Relaxed structures: GeO2

Superlattices of GeO2 and TiO2 were built with (001) interfaces. Each has n planes of Ge and then n of Ti, and n was varied. Each stands free: its atoms and lattice relaxed, so the two kinds of layer share one in-plane lattice. The two pure crystals are given unstrained, in the same structure.

TiGeO4 (I-4m2), 1 + 1 superlattice, relaxed in PBEsol (VASP):
{"group": "I-4m2", "cell": {"a": 3.701, "c": 9.688}, "sites": [["Ge", "2a", 0, 0, 0], ["O", "4e", 0, 0, 0.196], ["O", "4f", 0, 0.5, 0.543], ["Ti", "2d", 0, 0.5, 0.75]]}

TiGeO4 (Pmma), 2 + 2 superlattice, relaxed in PBEsol (VASP):
{"group": "Pmma", "cell": {"a": 3.745, "b": 3.692, "c": 9.556}, "sites": [["Ge", "2e", 0.25, 0, 0.382], ["O", "2e", 0.25, 0, 0.1824], ["O", "2e", 0.25, 0, 0.5785], ["O", "2f", 0.25, 0.5, 0.337], ["O", "2f", 0.25, 0.5, 0.9193], ["Ti", "2f", 0.25, 0.5, 0.1277]]}
